Relaxed structures: Sr2Ag2Bi2Se3S3

In Sr2Ag2Bi2Se3S3, every Sr atom was replaced by Ca, Ba or Pb. Each began in the structure of Sr2Ag2Bi2Se3S3, and the atoms and the lattice relaxed within its symmetry.

Sr2Ag2Bi2Se3S3 (Pm), relaxed in r2SCAN (VASP):
{"group": "Pm", "cell": {"a": 8.537, "b": 4.159, "c": 9.121, "beta": 103.52}, "sites": [["Ag", "1a", 0.0905, 0, 0.0844], ["Ag", "1b", 0.9125, 0.5, 0.9131], ["Bi", "1a", 0.676, 0, 0.659], ["Bi", "1b", 0.3283, 0.5, 0.3414], ["S", "1b", 0.2353, 0.5, 0.0026], ["S", "1b", 0.434, 0.5, 0.6507], ["S", "1b", 0.8953, 0.5, 0.6243], ["Se", "1a", 0.0986, 0, 0.3842], ["Se", "1a", 0.5674, 0, 0.3338], ["Se", "1a", 0.7451, 0, 0.9934], ["Sr", "1a", 0.202, 0, 0.7497], ["Sr", "1b", 0.8149, 0.5, 0.2633]]}

Sr2Ag2Bi2Se3S3 (Pm), relaxed in PBEsol (GPAW):
{"group": "Pm", "cell": {"a": 8.393, "b": 4.111, "c": 9.007, "beta": 103.11}, "sites": [["Ag", "1a", 0.0863, 0, 0.0871], ["Ag", "1b", 0.9097, 0.5, 0.908], ["Bi", "1a", 0.6764, 0, 0.6586], ["Bi", "1b", 0.3282, 0.5, 0.339], ["S", "1b", 0.2338, 0.5, 0.0054], ["S", "1b", 0.4345, 0.5, 0.653], ["S", "1b", 0.9024, 0.5, 0.6231], ["Se", "1a", 0.0973, 0, 0.3875], ["Se", "1a", 0.5701, 0, 0.3308], ["Se", "1a", 0.7429, 0, 0.9937], ["Sr", "1a", 0.1996, 0, 0.7513], ["Sr", "1b", 0.8188, 0.5, 0.2624]]}

Ca2Ag2Bi2Se3S3 (Pm), relaxed in PBEsol (GPAW):
{"group": "Pm", "cell": {"a": 7.174, "b": 4.101, "c": 10.417, "beta": 102.63}, "sites": [["Ag", "1a", 0.3022, 0, 0.965], ["Ag", "1b", 0.977, 0.5, 0.948], ["Bi", "1a", 0.5954, 0, 0.6842], ["Bi", "1b", 0.324, 0.5, 0.323], ["Ca", "1a", 0.8377, 0, 0.3387], ["Ca", "1b", 0.1191, 0.5, 0.672], ["S", "1a", 0.2256, 0, 0.5119], ["S", "1a", 0.4574, 0, 0.1957], ["S", "1a", 0.9844, 0, 0.8106], ["Se", "1b", 0.4956, 0.5, 0.8514], ["Se", "1b", 0.7269, 0.5, 0.5135], ["Se", "1b", 0.9549, 0.5, 0.1861]]}

Ba2Ag2Bi2Se3S3 (Pm), relaxed in PBEsol (GPAW):
{"group": "Pm", "cell": {"a": 8.587, "b": 4.201, "c": 9.221, "beta": 104.69}, "sites": [["Ag", "1a", 0.0829, 0, 0.0886], ["Ag", "1b", 0.9112, 0.5, 0.9058], ["Ba", "1a", 0.2056, 0, 0.7564], ["Ba", "1b", 0.8124, 0.5, 0.2585], ["Bi", "1a", 0.6777, 0, 0.6536], ["Bi", "1b", 0.3277, 0.5, 0.3438], ["S", "1b", 0.226, 0.5, 0.0187], ["S", "1b", 0.448, 0.5, 0.6526], ["S", "1b", 0.8976, 0.5, 0.6262], ["Se", "1a", 0.1051, 0, 0.385], ["Se", "1a", 0.5573, 0, 0.3299], ["Se", "1a", 0.7485, 0, 0.981]]}

Pb2Ag2Bi2Se3S3 (Pm), relaxed in PBEsol (GPAW):
{"group": "Pm", "cell": {"a": 8.383, "b": 4.059, "c": 8.952, "beta": 101.25}, "sites": [["Ag", "1a", 0.0885, 0, 0.0906], ["Ag", "1b", 0.9254, 0.5, 0.9066], ["Bi", "1a", 0.6765, 0, 0.6511], ["Bi", "1b", 0.3235, 0.5, 0.3496], ["Pb", "1a", 0.2046, 0, 0.7587], ["Pb", "1b", 0.8136, 0.5, 0.2497], ["S", "1b", 0.2445, 0.5, 0.0046], ["S", "1b", 0.4255, 0.5, 0.6583], ["S", "1b", 0.8914, 0.5, 0.6195], ["Se", "1a", 0.0892, 0, 0.3886], ["Se", "1a", 0.5703, 0, 0.3288], ["Se", "1a", 0.7469, 0, 0.9939]]}

Ca2Ag2Bi2Se3S3 (Pm), held on the lattice of Sr2Ag2Bi2Se3S3, relaxed in r2SCAN (VASP):
{"group": "Pm", "cell": {"a": 8.537, "b": 4.159, "c": 9.121, "beta": 103.52}, "sites": [["Ag", "1a", 0.1001, 0, 0.0825], ["Ag", "1b", 0.9146, 0.5, 0.9184], ["Bi", "1a", 0.6798, 0, 0.6578], ["Bi", "1b", 0.3246, 0.5, 0.3484], ["Ca", "1a", 0.2153, 0, 0.7543], ["Ca", "1b", 0.8117, 0.5, 0.2618], ["S", "1b", 0.2347, 0.5, 0.9827], ["S", "1b", 0.4213, 0.5, 0.6496], ["S", "1b", 0.886, 0.5, 0.6193], ["Se", "1a", 0.0904, 0, 0.3838], ["Se", "1a", 0.5712, 0, 0.3366], ["Se", "1a", 0.7504, 0, 0.0048]]}

Ca2Ag2Bi2Se3S3 (Pm), held on the lattice of Sr2Ag2Bi2Se3S3, relaxed in PBEsol (GPAW):
{"group": "Pm", "cell": {"a": 8.395, "b": 4.111, "c": 9.007, "beta": 103.1}, "sites": [["Ag", "1a", 0.0946, 0, 0.0839], ["Ag", "1b", 0.9105, 0.5, 0.9129], ["Bi", "1a", 0.6748, 0, 0.6624], ["Bi", "1b", 0.3286, 0.5, 0.3386], ["Ca", "1a", 0.1944, 0, 0.7489], ["Ca", "1b", 0.8219, 0.5, 0.2645], ["S", "1b", 0.235, 0.5, 0.9893], ["S", "1b", 0.423, 0.5, 0.6498], ["S", "1b", 0.8981, 0.5, 0.6225], ["Se", "1a", 0.0921, 0, 0.3855], ["Se", "1a", 0.5786, 0, 0.3355], ["Se", "1a", 0.7483, 0, 0.0061]]}
